Relaxed structures: GaN

One point defect at a time was put into GaN: Ga vacancy; N vacancy; H interstitial. The perfect cell has 32 atoms. Its lattice was held, and the atoms relaxed.

A neutral N vacancy in GaN (F-43m), 32-atom cell, spin-polarized, relaxed in PBE (Quantum ESPRESSO):
{"group": "I-43m", "cell": {"a": 9.096}, "sites": [["Ga", "8c", 0.1227, 0.1227, 0.1227], ["Ga", "24g", 0.125, 0.125, 0.6252], ["N", "6b", 0, 0, 0.5], ["N", "24g", 0.0002, 0.2492, 0.7508]]}
